Ba2HfSnS6 (Pmn21)

This crystal was derived from BaTeS3 (Pnma) by replacing 50% of the Te by Sn in an ordered pattern, then replacing Te by Hf.

VASP relaxed the cell in r2SCAN, with PBE PAW potentials (S, Sn_d, Ba_sv_GW, Hf_pv), a 520 eV cutoff, Gaussian smearing of 0.02 eV. That geometry also served for the hybrid HSE06 (VASP).

Computing times, on virtual CPUs of a shared Intel Xeon server
Method | k-points | One run
r2SCAN (VASP) | 3×3×2 | 5.4 min on 6 CPUs
LAK (VASP) | 3×3×2 | 8.8 min on 4 CPUs
mTASK (VASP) | 3×3×2 | 23 min on 4 CPUs
M05-2X (VASP) | 2×2×1 | 9.5 min on 8 CPUs
HSE06 (VASP) | 2×2×1 | 6 min on 8 CPUs
One run is the wall time to compute the 20-atom cell from scratch, at fixed geometry with those k-points, plus any analysis of its bands, orbitals and charges, which differs between methods.

The formation energy's elemental references include the S8 molecule.

The crystal is orthorhombic (Pmn21). Its primitive cell in extended XYZ format, in Å:
20
Lattice="6.3065 0 0 0 6.9875 0 0 0 11.7183" pbc="T T T"
S 4.103 1.747 0.937
S 2.197 5.241 10.799
S 5.356 5.241 6.796
S 0.957 1.747 4.94
S 4.111 3.487 3.941
S 2.187 3.506 7.77
S 5.349 3.5 9.8
S 0.966 3.481 1.91
S 0.966 0.013 1.91
S 5.349 6.981 9.8
S 2.187 6.975 7.77
S 4.111 0.006 3.941
Sn 5.741 1.747 2.924
Sn 3.719 5.241 8.784
Hf 0.555 5.241 8.801
Hf 2.598 1.747 2.942
Ba 4.745 1.747 6.877
Ba 1.514 5.241 4.832
Ba 4.715 5.241 1.018
Ba 1.639 1.747 10.691

Property | Method and value
Band gap (eV) | r2SCAN gives 1.61, HSE06 gives 2.20
Formation energy (eV/atom) | r2SCAN gives −1.696
Volume per atom (Å³) | r2SCAN gives 25.82
Harmonic-mean electron mass (m_e) | r2SCAN gives 0.389

In r2SCAN the valence edge is mainly S p; the conduction edge is mainly Sn s and S p. M05-2X typically makes a semiconductor's gap 2.1 eV too wide. The hybrid M05-2X in the program VASP disagrees on the band gap, giving 4.71 eV.

At 0 K, the machine-learned potential SevenNet-l3i5 finds a vibration that is very soft or unstable.